Relaxed structures: HfZrW4

In HfZrW4, one Hf atom in 4 was replaced by Ti or Mo. All runs used one cell of 24 atoms, in which the atoms and the lattice relaxed.

Ti substituting for Hf in HfZrW4 (F-43m), 1 in 4, relaxed in PBE (Quantum ESPRESSO):
{"group": "P-43m", "cell": {"a": 7.617}, "sites": [["Hf", "3c", 0, 0.5, 0.5], ["Ti", "1a", 0, 0, 0], ["W", "4e", 0.3748, 0.3748, 0.3748], ["W", "12i", 0.1245, 0.1245, 0.3741], ["Zr", "4e", 0.2489, 0.2489, 0.7511]]}

Mo substituting for Hf in HfZrW4 (F-43m), 1 in 4, relaxed in PBE (Quantum ESPRESSO):
{"group": "P-43m", "cell": {"a": 7.608}, "sites": [["Hf", "3c", 0, 0.5, 0.5], ["Mo", "1a", 0, 0, 0], ["W", "4e", 0.3743, 0.3743, 0.3743], ["W", "12i", 0.1242, 0.1242, 0.3739], ["Zr", "4e", 0.2497, 0.2497, 0.7503]]}
